Relaxed structures: MnFe2Pt2Ni5

The amount of Au in MnFe2Pt2Ni5 was varied, by putting it in place of one Ni atom (next to 4 Fe, 4 Ni and 4 Pt) in cells of 20 and 10 atoms. In each cell the atoms and the lattice relaxed.

MnFe2Pt2Ni5 (P4/mmm), spin-polarized, relaxed in TM (VASP):
{"group": "P4/mmm", "cell": {"a": 2.618, "c": 17.508}, "sites": [["Fe", "2g", 0, 0, 0.0948], ["Mn", "1b", 0, 0, 0.5], ["Ni", "1c", 0.5, 0.5, 0], ["Ni", "2h", 0.5, 0.5, 0.1892], ["Ni", "2h", 0.5, 0.5, 0.4021], ["Pt", "2g", 0, 0, 0.2958]]}

Au substituting for Ni (next to 4 Fe, 4 Ni and 4 Pt) in MnFe2Pt2Ni5 (P4/mmm), 10% Au, spin-polarized, relaxed in PBEsol (our DFT code):
20
Lattice="-2.6159 2.6159 0 -2.6159 -2.6159 0 2.6159 0 17.8009" pbc="T T T"
Fe -2.616 0 1.532
Fe 0 0 1.532
Au -1.308 -1.308 3.373
Ni -1.308 1.308 3.378
Pt -2.616 0 5.457
Pt 0 0 5.457
Ni -1.308 -1.308 7.316
Ni -1.308 1.308 7.317
Mn -2.616 0 8.981
Mn 0 0 8.981
Ni -1.308 -1.308 10.648
Ni -1.308 1.308 10.645
Pt -2.616 0 12.514
Pt 0 0 12.514
Ni -1.308 -1.308 14.38
Ni -1.308 1.308 14.38
Fe -2.616 0 16.023
Fe 0 0 16.023
Ni -1.308 -1.308 17.679
Ni -1.308 1.308 17.681

Au substituting for Ni (next to 4 Fe, 4 Ni and 4 Pt) in MnFe2Pt2Ni5 (P4/mmm), 10% Au, spin-polarized, relaxed in r2SCAN (our DFT code):
20
Lattice="-2.6622 2.6622 0 -2.6622 -2.6622 0 2.6622 0 17.8148" pbc="T T T"
Fe -2.662 0 1.516
Fe 0 0 1.516
Au -1.331 -1.331 3.375
Ni -1.331 1.331 3.367
Pt -2.662 0 5.45
Pt 0 0 5.45
Ni -1.331 -1.331 7.265
Ni -1.331 1.331 7.278
Mn -2.662 0 9.001
Mn 0 0 9.001
Ni -1.331 -1.331 10.733
Ni -1.331 1.331 10.73
Pt -2.662 0 12.56
Pt 0 0 12.56
Ni -1.331 -1.331 14.419
Ni -1.331 1.331 14.416
Fe -2.662 0 16.019
Fe 0 0 16.019
Ni -1.331 -1.331 17.641
Ni -1.331 1.331 17.648

Au substituting for Ni (next to 4 Fe, 4 Ni and 4 Pt) in MnFe2Pt2Ni5 (P4/mmm), 20% Au, spin-polarized, relaxed in PBEsol (our DFT code):
10
Lattice="2.6621 0 0 0 2.6621 0 0 0 17.6748" pbc="T T T"
Fe 0 0 1.39
Au 1.331 1.331 3.358
Pt 0 0 5.561
Ni 1.331 1.331 7.372
Mn 0 0 8.983
Ni 1.331 1.331 10.595
Pt 0 0 12.421
Ni 1.331 1.331 14.245
Fe 0 0 15.836
Ni 1.331 1.331 17.451

Au substituting for Ni (next to 4 Fe, 4 Ni and 4 Pt) in MnFe2Pt2Ni5 (P4/mmm), 20% Au, spin-polarized, relaxed in r2SCAN (our DFT code):
10
Lattice="2.7086 0 0 0 2.7086 0 0 0 17.6859" pbc="T T T"
Fe 0 0 1.373
Au 1.354 1.354 3.354
Pt 0 0 5.559
Ni 1.354 1.354 7.336
Mn 0 0 9.007
Ni 1.354 1.354 10.678
Pt 0 0 12.469
Ni 1.354 1.354 14.288
Fe 0 0 15.815
Ni 1.354 1.354 17.393

Au substituting for Ni (next to 4 Fe, 4 Ni and 4 Pt) in MnFe2Pt2Ni5 (P4/mmm), 20% Au, spin-polarized, relaxed in TM (VASP):
10
Lattice="2.6656 0 0 0 2.6656 0 0 0 17.8158" pbc="T T T"
Fe 0 0 1.409
Au 1.333 1.333 3.388
Pt 0 0 5.583
Ni 1.333 1.333 7.392
Mn 0 0 9.052
Ni 1.333 1.333 10.717
Pt 0 0 12.537
Ni 1.333 1.333 14.357
Fe 0 0 15.967
Ni 1.333 1.333 17.585
